Tetragonal ScHfP2 from first principles

The starting structure is a calculated one from the Alexandria database (agm005675284).

How was it computed?
The geometry is from r2SCAN (our DFT code, 500 eV cutoff) under symmetry constraints. Values from PBEsol (our DFT code) and the machine-learned potential PET-OMAD-S follow a separate relaxation.

Computing times, on virtual CPUs of a shared AMD EPYC server
Method | k-points | One run
r2SCAN (our DFT code) | 10×10×10 | 75 s on 1 CPU
PBEsol (our DFT code) | 10×10×10 | 58 s on 1 CPU
MVS (VASP) | 10×10×10 | not given
r2SCAN+SOC (our DFT code) | 10×10×10 | 95 s on 2 CPUs
HSE06 (our DFT code) | 8×8×8 | 76 s on 8 CPUs
PET-OMAD-S | n/a | under 1 s on 1 CPU
One run is the wall time to compute the 8-atom cell from scratch, at fixed geometry with those k-points, plus any analysis of its bands, orbitals and charges, which differs between methods.

The formation energy's elemental references include orthorhombic P. The resistivity is only the part that phonons cause in a perfect, ordered crystal, by the Boltzmann equation with harmonic phonons and no thermal expansion. In tests, half of 74 compounds measured 1.1 to 2 times r2SCAN's value, or 1.2 to 2.1 times PBEsol's, in part from their defects. A quarter measured more, carbides often several times as much, and a few about a third less than was computed. Spin-orbit coupling is left out, and can matter with Hf: in tests with Ta, W, Re, Ir and Pt, leaving it out put the resistivity 4 to 36% low. The mean over directions is the inverse of the mean conductivity, and is near a polycrystal's value.

Where are the atoms?
The crystal is tetragonal, I41/amd (No. 141, origin choice 1), with a = 5.251 Å, c = 10.549 Å. Its sites are P 8e (0, 0, 0.2494); Sc 4b (0, 0, 1/2); Hf 4a (0, 0, 0).

What is known of its stability?
At 0 K, r2SCAN finds no imaginary vibration in a supercell of 64 atoms.

What does the calculation predict?
Method | Formation energy (eV/atom) | Volume per atom (Å³) | Resistivity from phonons at 300 K (mean over directions), in μΩ cm | Bulk modulus (GPa)
r2SCAN | −1.584 | 18.18 | 19.2 | n/a
PBEsol | −1.477 | 17.62 | 17.7 | 130
PET-OMAD-S | −1.484 | 17.61 | n/a | 129

It has no band gap in r2SCAN, and the states at the Fermi level are mainly Hf d and Sc d. It has none in HSE06 either.